Hexagonal RuNbN2 from first principles

This crystal was built from TaNbN2 (P-6m2; itself made from TaN by substitution) by replacing Ta by Ru.

Method
We optimised the atoms and lattice with plane-wave PBEsol in VASP, keeping the symmetry. For comparison we relaxed it with the machine-learned potential PET-OMat-S.

Computing times, on virtual CPUs of a shared server
Method | k-points | One run
PBEsol (VASP) | 15×15×7 | not given
MS2 (GPAW) | 15×15×7 | 3.6 min on 2 CPUs
PET-OMat-S | n/a | under 1 s on 1 CPU
One run is the wall time to compute the 4-atom cell from scratch, at fixed geometry with those k-points, plus any analysis of its bands, orbitals and charges, which differs between methods.

A machine-learned potential finds that this structure, once disturbed, distorts and gains at least 147 meV per atom. The plasma energy is the unscreened one, from the bands' slopes on the Fermi surface, which was sampled on a fine grid of its own, and not on the k-mesh. It is not the plasmon's energy, which is shifted by transitions between bands. Among metals that have been measured, Drude fits to optical data mostly come within 10% of such values for simple and noble metals. They are up to about 40% lower for transition metals and their compounds, and lower still for strongly correlated ones. The mean over directions is a root mean square. The product ρλ of resistivity and mean free path follows from the Fermi surface alone, which was sampled on a fine grid of its own, and not on the k-mesh. It assumes one mean free path λ for all electrons, and gives neither ρ nor λ by itself. The smaller it is, the less resistivity a thin film's or wire's surfaces add. As a guide to real films it is rough: among metals that have been measured, fits to resistivity against thickness match it for some, and are larger for most, at times tenfold. The mean over directions is a harmonic one.

Properties
Formation energy (eV/atom): PBEsol gives −0.239, PET-OMat-S gives −0.085
Volume per atom (Å³): PBEsol gives 10.29, PET-OMat-S gives 10.72
Drude plasma energy (mean over directions), in eV: PBEsol gives 4.27
Resistivity times mean free path, ρλ (mean over directions), in 10⁻¹⁶ Ω m²: PBEsol gives 8.30

It has no band gap in PBEsol, and the states at the Fermi level are mainly Ru d.

Stability
At 0 K, PBEsol finds it unstable, with imaginary vibration at the zone centre (down to 181i cm⁻¹).

Structure
The crystal is hexagonal (P-6m2). Its primitive cell in extended XYZ format, in Å:
4
Lattice="2.9166 0 0 -1.4583 2.5259 0 0 0 5.5863" pbc="T T T"
N 1.458 0.842 4.117
N 1.458 0.842 1.47
Nb 0 0 2.793
Ru 0 0 0